Relaxed structures: Ga2MnWO8

In Ga2MnWO8, one Ga atom in 8 was replaced by Sn or Hg. All runs used one cell of 48 atoms, in which the atoms and the lattice relaxed.

Ga2MnWO8 (Cmmm), spin-polarized, relaxed in r2SCAN+rVV10:
{"group": "Cmmm", "cell": {"a": 6.302, "b": 6.597, "c": 5.825}, "sites": [["Ga", "4l", 0, 0.5, 0.242], ["Mn", "2a", 0, 0, 0], ["O", "4g", 0.2041, 0.5, 0], ["O", "4h", 0.1964, 0.5, 0.5], ["O", "8n", 0, 0.1892, 0.2522], ["W", "2d", 0, 0, 0.5]]}

Ga2MnWO8 (Cmmm), spin-polarized, relaxed in HSE06:
{"group": "Cmmm", "cell": {"a": 6.302, "b": 6.66, "c": 5.817}, "sites": [["Ga", "4l", 0, 0.5, 0.242], ["Mn", "2a", 0, 0, 0], ["O", "4g", 0.2039, 0.5, 0], ["O", "4h", 0.1967, 0.5, 0.5], ["O", "8n", 0, 0.1863, 0.2526], ["W", "2d", 0, 0, 0.5]]}

Ga2MnWO8 (Cmmm), spin-polarized, relaxed in HISS:
{"group": "Cmmm", "cell": {"a": 6.266, "b": 6.598, "c": 5.797}, "sites": [["Ga", "4l", 0, 0.5, 0.2417], ["Mn", "2a", 0, 0, 0], ["O", "4g", 0.2041, 0.5, 0], ["O", "4h", 0.197, 0.5, 0.5], ["O", "8n", 0, 0.1868, 0.2524], ["W", "2d", 0, 0, 0.5]]}

Sn substituting for Ga in Ga2MnWO8 (Cmmm), 1 in 8, spin-polarized, relaxed in r2SCAN:
{"group": "Fmm2", "cell": {"a": 12.724, "b": 13.267, "c": 11.769}, "sites": [["Ga", "4a", 0, 0, 0.1248], ["Ga", "4a", 0, 0, 0.632], ["Ga", "4a", 0, 0, 0.8699], ["Ga", "8b", 0.25, 0.25, 0.1292], ["Ga", "8b", 0.25, 0.25, 0.3709], ["Mn", "8c", 0, 0.248, 0.7509], ["Mn", "8d", 0.2474, 0, 0.7495], ["O", "8c", 0, 0.1549, 0.1242], ["O", "8c", 0, 0.1555, 0.8767], ["O", "8c", 0, 0.1564, 0.6234], ["O", "8c", 0, 0.158, 0.3759], ["O", "8d", 0.0975, 0, 0.9985], ["O", "8d", 0.0994, 0, 0.5055], ["O", "8d", 0.1006, 0, 0.751], ["O", "8d", 0.1027, 0, 0.2434], ["O", "16e", 0.1488, 0.2493, 0.75], ["O", "16e", 0.1512, 0.2491, 0.9999], ["O", "16e", 0.2486, 0.0934, 0.3765], ["O", "16e", 0.2499, 0.0941, 0.6229], ["Sn", "4a", 0, 0, 0.3714], ["W", "8c", 0, 0.2465, 0.0029], ["W", "8d", 0.2469, 0, 0.0005]]}

Sn substituting for Ga in Ga2MnWO8 (Cmmm), 1 in 8, spin-polarized, relaxed in PBEsol:
{"group": "Fmm2", "cell": {"a": 12.73, "b": 13.293, "c": 11.726}, "sites": [["Ga", "4a", 0, 0, 0.1246], ["Ga", "4a", 0, 0, 0.6321], ["Ga", "4a", 0, 0, 0.8701], ["Ga", "8b", 0.25, 0.25, 0.1292], ["Ga", "8b", 0.25, 0.25, 0.3709], ["Mn", "8c", 0, 0.2482, 0.7506], ["Mn", "8d", 0.2474, 0, 0.7494], ["O", "8c", 0, 0.1547, 0.1249], ["O", "8c", 0, 0.1555, 0.876], ["O", "8c", 0, 0.1561, 0.6237], ["O", "8c", 0, 0.1581, 0.3759], ["O", "8d", 0.0976, 0, 0.9984], ["O", "8d", 0.0995, 0, 0.5058], ["O", "8d", 0.1016, 0, 0.751], ["O", "8d", 0.1037, 0, 0.2432], ["O", "16e", 0.148, 0.2494, 0.75], ["O", "16e", 0.1513, 0.2489, 0.9999], ["O", "16e", 0.2486, 0.0932, 0.3758], ["O", "16e", 0.2499, 0.094, 0.6235], ["Sn", "4a", 0, 0, 0.3713], ["W", "8c", 0, 0.2466, 0.0029], ["W", "8d", 0.2471, 0, 0.0005]]}

Sn substituting for Ga in Ga2MnWO8 (Cmmm), 1 in 8, spin-polarized, relaxed in r2SCAN+rVV10:
{"group": "Fmm2", "cell": {"a": 12.693, "b": 13.193, "c": 11.759}, "sites": [["Ga", "4a", 0, 0, 0.1249], ["Ga", "4a", 0, 0, 0.6321], ["Ga", "4a", 0, 0, 0.8699], ["Ga", "8b", 0.25, 0.25, 0.1292], ["Ga", "8b", 0.25, 0.25, 0.3708], ["Mn", "8c", 0, 0.2479, 0.7509], ["Mn", "8d", 0.2475, 0, 0.7494], ["O", "8c", 0, 0.1546, 0.1247], ["O", "8c", 0, 0.155, 0.8765], ["O", "8c", 0, 0.156, 0.6235], ["O", "8c", 0, 0.158, 0.3757], ["O", "8d", 0.0975, 0, 0.9985], ["O", "8d", 0.0994, 0, 0.5055], ["O", "8d", 0.1009, 0, 0.751], ["O", "8d", 0.1029, 0, 0.2433], ["O", "16e", 0.1486, 0.2493, 0.75], ["O", "16e", 0.1512, 0.2491, 0.9999], ["O", "16e", 0.2486, 0.0938, 0.3763], ["O", "16e", 0.2499, 0.0945, 0.6231], ["Sn", "4a", 0, 0, 0.3713], ["W", "8c", 0, 0.2464, 0.0029], ["W", "8d", 0.2469, 0, 0.0005]]}

Sn substituting for Ga in Ga2MnWO8 (Cmmm), 1 in 8, spin-polarized, relaxed in HSE06:
{"group": "Fmm2", "cell": {"a": 12.712, "b": 13.331, "c": 11.732}, "sites": [["Ga", "4a", 0, 0, 0.1247], ["Ga", "4a", 0, 0, 0.6319], ["Ga", "4a", 0, 0, 0.87], ["Ga", "8b", 0.25, 0.25, 0.1292], ["Ga", "8b", 0.25, 0.25, 0.3708], ["Mn", "8c", 0, 0.2486, 0.7509], ["Mn", "8d", 0.2475, 0, 0.7496], ["O", "8c", 0, 0.1555, 0.1232], ["O", "8c", 0, 0.1566, 0.8774], ["O", "8c", 0, 0.1575, 0.6235], ["O", "8c", 0, 0.1581, 0.3761], ["O", "8d", 0.0978, 0, 0.9985], ["O", "8d", 0.0995, 0, 0.5052], ["O", "8d", 0.1005, 0, 0.751], ["O", "8d", 0.1024, 0, 0.2437], ["O", "16e", 0.1492, 0.2497, 0.75], ["O", "16e", 0.151, 0.2494, 0.9998], ["O", "16e", 0.2487, 0.0924, 0.3769], ["O", "16e", 0.2499, 0.0931, 0.6224], ["Sn", "4a", 0, 0, 0.3716], ["W", "8c", 0, 0.2469, 0.0028], ["W", "8d", 0.2468, 0, 0.0006]]}

Sn substituting for Ga in Ga2MnWO8 (Cmmm), 1 in 8, spin-polarized, relaxed in HISS:
{"group": "Fmm2", "cell": {"a": 12.64, "b": 13.21, "c": 11.693}, "sites": [["Ga", "4a", 0, 0, 0.1249], ["Ga", "4a", 0, 0, 0.632], ["Ga", "4a", 0, 0, 0.8698], ["Ga", "8b", 0.25, 0.25, 0.1293], ["Ga", "8b", 0.25, 0.25, 0.3707], ["Mn", "8c", 0, 0.2484, 0.7509], ["Mn", "8d", 0.2476, 0, 0.7495], ["O", "8c", 0, 0.1552, 0.123], ["O", "8c", 0, 0.156, 0.8779], ["O", "8c", 0, 0.1573, 0.6236], ["O", "8c", 0, 0.1579, 0.3758], ["O", "8d", 0.098, 0, 0.9986], ["O", "8d", 0.0995, 0, 0.5049], ["O", "8d", 0.1005, 0, 0.751], ["O", "8d", 0.1023, 0, 0.2439], ["O", "16e", 0.1492, 0.2496, 0.75], ["O", "16e", 0.1508, 0.2496, 0.9998], ["O", "16e", 0.2488, 0.0927, 0.3769], ["O", "16e", 0.2499, 0.0934, 0.6224], ["Sn", "4a", 0, 0, 0.3716], ["W", "8c", 0, 0.2467, 0.0028], ["W", "8d", 0.2467, 0, 0.0006]]}

Hg substituting for Ga in Ga2MnWO8 (Cmmm), 1 in 8, spin-polarized, relaxed in r2SCAN:
{"group": "Fmm2", "cell": {"a": 12.696, "b": 13.47, "c": 11.754}, "sites": [["Ga", "4a", 0, 0, 0.1221], ["Ga", "4a", 0, 0, 0.6333], ["Ga", "4a", 0, 0, 0.8705], ["Ga", "8b", 0.25, 0.25, 0.129], ["Ga", "8b", 0.25, 0.25, 0.3714], ["Hg", "4a", 0, 0, 0.3714], ["Mn", "8c", 0, 0.2418, 0.7546], ["Mn", "8d", 0.2493, 0, 0.7511], ["O", "8c", 0, 0.1509, 0.8765], ["O", "8c", 0, 0.1531, 0.122], ["O", "8c", 0, 0.1552, 0.6207], ["O", "8c", 0, 0.1721, 0.3738], ["O", "8d", 0.0985, 0, 0.9978], ["O", "8d", 0.1013, 0, 0.5123], ["O", "8d", 0.1023, 0, 0.7506], ["O", "8d", 0.1064, 0, 0.2367], ["O", "16e", 0.1488, 0.2463, 0.7503], ["O", "16e", 0.1521, 0.2488, 0.0002], ["O", "16e", 0.2469, 0.0916, 0.3756], ["O", "16e", 0.2491, 0.0946, 0.1221], ["W", "8c", 0, 0.2477, 0.006], ["W", "8d", 0.2484, 0, 0.0025]]}

Hg substituting for Ga in Ga2MnWO8 (Cmmm), 1 in 8, spin-polarized, relaxed in PBEsol:
{"group": "Fmm2", "cell": {"a": 12.704, "b": 13.49, "c": 11.721}, "sites": [["Ga", "4a", 0, 0, 0.1219], ["Ga", "4a", 0, 0, 0.6337], ["Ga", "4a", 0, 0, 0.8705], ["Ga", "8b", 0.25, 0.25, 0.1288], ["Ga", "8b", 0.25, 0.25, 0.3713], ["Hg", "4a", 0, 0, 0.3713], ["Mn", "8c", 0, 0.2422, 0.7541], ["Mn", "8d", 0.2499, 0, 0.2523], ["O", "8c", 0, 0.1517, 0.876], ["O", "8c", 0, 0.153, 0.1224], ["O", "8c", 0, 0.1552, 0.6212], ["O", "8c", 0, 0.1717, 0.3734], ["O", "8d", 0.0985, 0, 0.9978], ["O", "8d", 0.1012, 0, 0.5122], ["O", "8d", 0.1032, 0, 0.7506], ["O", "8d", 0.1074, 0, 0.2368], ["O", "16e", 0.1482, 0.2465, 0.7501], ["O", "16e", 0.1521, 0.249, 0.9999], ["O", "16e", 0.247, 0.091, 0.375], ["O", "16e", 0.2489, 0.0951, 0.1222], ["W", "8c", 0, 0.2478, 0.0059], ["W", "8d", 0.2489, 0, 0.0039]]}

Hg substituting for Ga in Ga2MnWO8 (Cmmm), 1 in 8, spin-polarized, relaxed in r2SCAN+rVV10:
{"group": "Fmm2", "cell": {"a": 12.669, "b": 13.386, "c": 11.739}, "sites": [["Ga", "4a", 0, 0, 0.1223], ["Ga", "4a", 0, 0, 0.6334], ["Ga", "4a", 0, 0, 0.8705], ["Ga", "8b", 0.25, 0.25, 0.1291], ["Ga", "8b", 0.25, 0.25, 0.3713], ["Hg", "4a", 0, 0, 0.3714], ["Mn", "8c", 0, 0.2419, 0.7542], ["Mn", "8d", 0.2493, 0, 0.7506], ["O", "8c", 0, 0.1506, 0.8766], ["O", "8c", 0, 0.1531, 0.1227], ["O", "8c", 0, 0.1547, 0.6209], ["O", "8c", 0, 0.1715, 0.3737], ["O", "8d", 0.0985, 0, 0.9979], ["O", "8d", 0.1013, 0, 0.5123], ["O", "8d", 0.1025, 0, 0.7506], ["O", "8d", 0.1066, 0, 0.2367], ["O", "16e", 0.1486, 0.2463, 0.7503], ["O", "16e", 0.152, 0.2487, 0.0002], ["O", "16e", 0.2468, 0.0923, 0.3756], ["O", "16e", 0.2491, 0.0948, 0.1225], ["W", "8c", 0, 0.2478, 0.0057], ["W", "8d", 0.2485, 0, 0.0019]]}
